Relaxed structures: CuInS2

The crystal structure of CuInS2 was changed from I-42d to R3m or P-4m2. The composition was held, and the atoms and the lattice relaxed within each structure's symmetry.

CuInS2 (R3m), relaxed in r2SCAN (VASP):
{"group": "R3m", "cell": {"a": 3.918, "c": 19.164}, "sites": [["Cu", "3a", 0, 0, 0.9996], ["In", "3a", 0, 0, 0.5196], ["S", "3a", 0, 0, 0.1259], ["S", "3a", 0, 0, 0.6446]]}
